Crystal record: MnPdAs2O7 (C2/c)

The starting structure is that of PdHgP2O7 (C2/c), with Hg replaced by Mn, and P replaced by As.

Method
VASP relaxed the atoms and the lattice in PBE+U, with PBE PAW potentials (O, Mn_pv, As, Pd), a 520 eV cutoff, Gaussian smearing of 0.05 eV, U = 3.9 eV on Mn d and 5×5×3 k-points along the computed cell's own vectors. r2SCAN was run once at that geometry, with no U, from the same starting spins. The spins are collinear and spin–orbit coupling is left out, so no moment has an orbital part. An atom's moment is the part within a sphere round it, so the atoms' moments needn't add up to the cell's. In a test, such moments on V to Ni lay typically 0.2 to 0.4 μB from measured ordered moments. In a test, a search of spin orders like the one below ended with antiparallel spins for three in four known antiferromagnets, and with parallel ones for seven in eight ferromagnets.

Computing times, on virtual CPUs of a shared server
Method | k-points | Work | Runs | Total CPU time
PBE+U (VASP) | 5×5×3 | 1 cell of 22 atoms, relaxed | 6 | 2.7 h
r2SCAN (VASP) | 5×5×3 | 1 cell of 22 atoms, fixed geometry | 1 | 64 min
A total includes any relaxation, mostly from another method's geometry, and further runs for band edges, spin states, other properties or references, whose cells and meshes can differ.

The PBE+U formation energy is against the pure elements, each relaxed by the same method but with no U on Mn. It includes the fitted corrections of Wang et al. (2021) that the Materials Project uses: −0.687 eV for each O and −1.668 eV for each Mn. In a test on known compounds, such values lay typically 0.05 eV per atom from measured enthalpies, and over 0.18 in one case of ten. It doesn't show whether the crystal is stable against other compounds.

Results
Property | Method and value
Net spin moment of the 22-atom cell | PBE+U gives 0.00 μB, r2SCAN gives 0.00 μB
Formation energy | PBE+U gives −1.564 eV/atom
Volume | PBE+U gives 15.26 Å³ per atom

In PBE+U the state given has antiparallel spins that cancel, and a gap at the computed k-points. Its spins started with sizes of 5 μB on Mn. The crystal was first relaxed from a start with parallel spins, and one other pattern of signs was then tried at that geometry. That lay 2 meV per atom of Mn below the first state, so it was relaxed in its turn and is the one given. The first had parallel spins, with a net moment of 10.00 μB for this cell. So small a difference leaves the true order open. The relaxation kept the symmetry of the atoms and their starting spins. Any distortions of under 0.02 Å were then averaged out.

Structure
The crystal is monoclinic (C2/c). Its 22-atom cell in JSON:
{"lattice_angstrom": [[6.8359, -2.6994, -0.049], [6.8359, 2.6994, -0.049], [-1.6611, 0.0, 9.1066]], "species": ["O", "O", "O", "O", "O", "O", "O", "O", "O", "O", "O", "O", "O", "O", "Mn", "Mn", "As", "As", "As", "As", "Pd", "Pd"], "fractional": [[0.9738, 0.8091, 0.1185], [0.1909, 0.0262, 0.3815], [0.0262, 0.1909, 0.8815], [0.8091, 0.9738, 0.6185], [0.5063, 0.4937, 0.25], [0.4937, 0.5063, 0.75], [0.6804, 0.7352, 0.8188], [0.2648, 0.3196, 0.6812], [0.3196, 0.2648, 0.1812], [0.7352, 0.6804, 0.3188], [0.3585, 0.8596, 0.0842], [0.1404, 0.6415, 0.4158], [0.6415, 0.1404, 0.9158], [0.8596, 0.3585, 0.5842], [0.5, 0.0, 0.0], [0.0, 0.5, 0.5], [0.2188, 0.5557, 0.2332], [0.4443, 0.7812, 0.2668], [0.7812, 0.4443, 0.7668], [0.5557, 0.2188, 0.7332], [0.0, 0.0, 0.0], [0.0, 0.0, 0.5]]}

Spin moments in μB, in the same order of atoms:
PBE+U: 0.00 0.00 0.00 0.00 0.00 0.00 0.00 0.00 0.00 0.00 0.00 0.00 0.00 0.00 4.63 −4.63 0.01 −0.01 0.01 −0.01 0.01 −0.01
r2SCAN: 0.00 0.00 0.00 0.00 0.00 0.00 0.02 −0.02 0.02 −0.02 0.01 −0.01 0.01 −0.01 4.55 −4.55 0.01 −0.01 0.01 −0.01 0.02 −0.02